HfZr2Se5Te (Cm)

The starting structure is that of ZrSe2 (P-3m1), with 1/6 of the Se replaced by Te and 1/3 of the Zr replaced by Hf in one ordered arrangement.

How was it computed?
PBE+D3(BJ): plane-wave DFT (GPAW), gave the structure

Computing times, on virtual CPUs of a shared server
Method | k-points | One run
PBE+D3(BJ) (GPAW) | 9×9×4 | 4.2 min on 8 CPUs
One run is the wall time to compute the 9-atom cell from scratch, at fixed geometry with those k-points, plus any analysis of its bands, orbitals and charges, which differs between methods.

The density of states is a broadened average over interpolated bands, and can be 20% or more from the value at the Fermi level itself. The orbitals' densities at the program's own Fermi level add up to more than the PBE+D3(BJ) density of states. Two such values in three are over 10% too low, and some by half. A review of the runs doubts the density of states, as the average over energy may be far from the value at the Fermi level itself, and can even change the other way.

Where are the atoms?
The crystal is monoclinic (Cm). Its primitive cell in POSCAR format:
HfZr2Se5Te
1.0
0 -3.7388 0
-6.9792 1.8694 -0.0592
2.5082 0 -8.6121
Se Zr Te Hf
5 2 1 1
Direct
0.8035 0.6069 0.8632
0.1978 0.3956 0.1378
0.8646 0.7292 0.47
0.137 0.2741 0.5293
0.5316 0.0632 0.7967
0.0032 0.0064 0.9913
0.333 0.6659 0.6672
0.4585 0.9169 0.2088
0.6709 0.3418 0.3359

What does the calculation predict?
Property | PBE+D3(BJ)
Formation energy (eV/atom) | −1.261
Volume per atom (Å³) | 25.03
Density of states at E_F (states/eV per atom) | 0.14

It has no band gap in PBE+D3(BJ), and the states at the Fermi level are mainly Zr d and Se p.